Computed properties of PbZrO2Br2 (P4mm)

PbZrO2Br2 was derived from CaZrO2Cl2 (P4mm; itself made from LaOI by substitution) by replacing Ca by Cd, then replacing Cl by Br, then replacing Cd by Pb.

Method
The geometry is from PBE+D3(BJ) (our DFT code, 420 eV cutoff) under symmetry constraints. Single-point runs followed with the hybrid HSE06@PBE (GPAW) and r2SCAN+rVV10 (VASP).

Computing times, on virtual CPUs of a shared Intel Xeon (Granite Rapids) server
Method | k-points | One run
PBE+D3(BJ) (our DFT code) | 7×7×3 | 9.8 s on 1 CPU
r2SCAN+rVV10 (VASP) | 7×7×3 | not given
HSE06@PBE (GPAW) | 4×4×2 | not given
One run is the wall time to compute the 6-atom cell from scratch, at fixed geometry with those k-points, plus any analysis of its bands, orbitals and charges, which differs between methods.

A machine-learned potential finds that this structure, once disturbed, distorts and gains at least 56 meV per atom. The HSE06@PBE k-mesh misses a band edge, which was reached by a step of 0.37 eV along the PBE+D3(BJ) bands. Spin-orbit coupling is left out of the properties listed below, though the crystal holds Pb. The formation energy's elemental references include the Br2 molecule.

Structure
The crystal is tetragonal (P4mm). Its primitive cell in extended XYZ format, in Å:
6
Lattice="3.7612 0 0 0 3.7612 0 0 0 8.6808" pbc="T T T"
O 0 1.881 8.425
O 1.881 0 8.425
Br 1.881 1.881 5.81
Br 0 0 3.046
Pb 1.881 1.881 1.448
Zr 0 0 7.568

Stability
At 0 K, PBE+D3(BJ) finds it unstable, with imaginary vibration at the zone centre (down to 49i cm⁻¹).

Properties
Property | Method and value
Band gap (eV) | PBE+D3(BJ) gives 1.90, HSE06@PBE gives 3.10, r2SCAN+rVV10 gives 2.14
Formation energy (eV/atom) | PBE+D3(BJ) gives −2.028
Volume per atom (Å³) | PBE+D3(BJ) gives 20.47
Harmonic-mean electron mass (m_e) | PBE+D3(BJ) gives 1.219, r2SCAN+rVV10 gives 1.186

In PBE+D3(BJ) the gap is indirect; the valence edge is mainly Br p and Pb s; the conduction edge is mainly Zr d.